Relaxed structures: PdTl6

In PdTl6, a fraction x of the Pd atoms was replaced by Ni. Every composition used one cell of 14 atoms with 2 of these sites, and the atoms and the lattice relaxed.

PdTl6 (P4/mmm), relaxed in r2SCAN (our DFT code) (doubtful: the k-mesh, or the interpolation on it, may be too coarse):
{"group": "P4/mmm", "cell": {"a": 4.753, "c": 8.65}, "sites": [["Pd", "1a", 0, 0, 0], ["Tl", "1b", 0, 0, 0.5], ["Tl", "1d", 0.5, 0.5, 0.5], ["Tl", "4i", 0, 0.5, 0.1931]]}

PdTl6 (P4/mmm), relaxed in PBEsol (our DFT code) (doubtful: the k-mesh, or the interpolation on it, may be too coarse):
{"group": "P4/mmm", "cell": {"a": 4.694, "c": 8.464}, "sites": [["Pd", "1a", 0, 0, 0], ["Tl", "1b", 0, 0, 0.5], ["Tl", "1d", 0.5, 0.5, 0.5], ["Tl", "4i", 0, 0.5, 0.1956]]}

PdTl6 (P4/mmm), relaxed in vdW-DF3-opt2 (Quantum ESPRESSO) (doubtful: the k-mesh, or the interpolation on it, may be too coarse):
{"group": "P4/mmm", "cell": {"a": 4.75, "c": 8.588}, "sites": [["Pd", "1a", 0, 0, 0], ["Tl", "1b", 0, 0, 0.5], ["Tl", "1d", 0.5, 0.5, 0.5], ["Tl", "4i", 0, 0.5, 0.1952]]}

PdTl6 (P4/mmm), relaxed in HSE06 (our DFT code) (doubtful: the k-mesh, or the interpolation on it, may be too coarse):
{"group": "P4/mmm", "cell": {"a": 4.767, "c": 8.627}, "sites": [["Pd", "1a", 0, 0, 0], ["Tl", "1b", 0, 0, 0.5], ["Tl", "1d", 0.5, 0.5, 0.5], ["Tl", "4i", 0, 0.5, 0.1937]]}

NiPdTl12 (I4/mmm), unstable to distortion according to a learned potential, relaxed in PBEsol (our DFT code) (doubtful: the k-mesh, or the interpolation on it, may be too coarse):
{"group": "I4/mmm", "cell": {"a": 6.587, "c": 16.839}, "sites": [["Ni", "2a", 0, 0, 0], ["Pd", "2b", 0, 0, 0.5], ["Tl", "4d", 0, 0.5, 0.25], ["Tl", "4e", 0, 0, 0.2544], ["Tl", "16m", 0.2449, 0.2449, 0.0954]]}

NiPdTl12 (I4/mmm), unstable to distortion according to a learned potential, relaxed in vdW-DF3-opt2 (Quantum ESPRESSO) (doubtful: the k-mesh, or the interpolation on it, may be too coarse):
{"group": "I4/mmm", "cell": {"a": 6.665, "c": 17.083}, "sites": [["Ni", "2a", 0, 0, 0], ["Pd", "2b", 0, 0, 0.5], ["Tl", "4d", 0, 0.5, 0.25], ["Tl", "4e", 0, 0, 0.2538], ["Tl", "16m", 0.2451, 0.2451, 0.0953]]}

NiPdTl12 (I4/mmm), unstable to distortion according to a learned potential, relaxed in HSE06 (our DFT code) (doubtful: the k-mesh, or the interpolation on it, may be too coarse):
{"group": "I4/mmm", "cell": {"a": 6.684, "c": 17.156}, "sites": [["Ni", "2a", 0, 0, 0], ["Pd", "2b", 0, 0, 0.5], ["Tl", "4d", 0, 0.5, 0.25], ["Tl", "4e", 0, 0, 0.2546], ["Tl", "16m", 0.2446, 0.2446, 0.0943]]}

NiTl6 (P4/mmm), relaxed in r2SCAN (our DFT code) (doubtful: the k-mesh, or the interpolation on it, may be too coarse):
{"group": "P4/mmm", "cell": {"a": 4.635, "c": 8.716}, "sites": [["Ni", "1a", 0, 0, 0], ["Tl", "1b", 0, 0, 0.5], ["Tl", "1d", 0.5, 0.5, 0.5], ["Tl", "4i", 0, 0.5, 0.1821]]}

NiTl6 (P4/mmm), relaxed in PBEsol (our DFT code) (doubtful: the k-mesh, or the interpolation on it, may be too coarse):
{"group": "P4/mmm", "cell": {"a": 4.594, "c": 8.465}, "sites": [["Ni", "1a", 0, 0, 0], ["Tl", "1b", 0, 0, 0.5], ["Tl", "1d", 0.5, 0.5, 0.5], ["Tl", "4i", 0, 0.5, 0.1859]]}

NiTl6 (P4/mmm), relaxed in vdW-DF3-opt2 (Quantum ESPRESSO) (doubtful: the k-mesh, or the interpolation on it, may be too coarse):
{"group": "P4/mmm", "cell": {"a": 4.655, "c": 8.571}, "sites": [["Ni", "1a", 0, 0, 0], ["Tl", "1b", 0, 0, 0.5], ["Tl", "1d", 0.5, 0.5, 0.5], ["Tl", "4i", 0, 0.5, 0.186]]}

NiTl6 (P4/mmm), relaxed in HSE06 (our DFT code) (doubtful: the k-mesh, or the interpolation on it, may be too coarse):
{"group": "P4/mmm", "cell": {"a": 4.659, "c": 8.615}, "sites": [["Ni", "1a", 0, 0, 0], ["Tl", "1b", 0, 0, 0.5], ["Tl", "1d", 0.5, 0.5, 0.5], ["Tl", "4i", 0, 0.5, 0.1837]]}
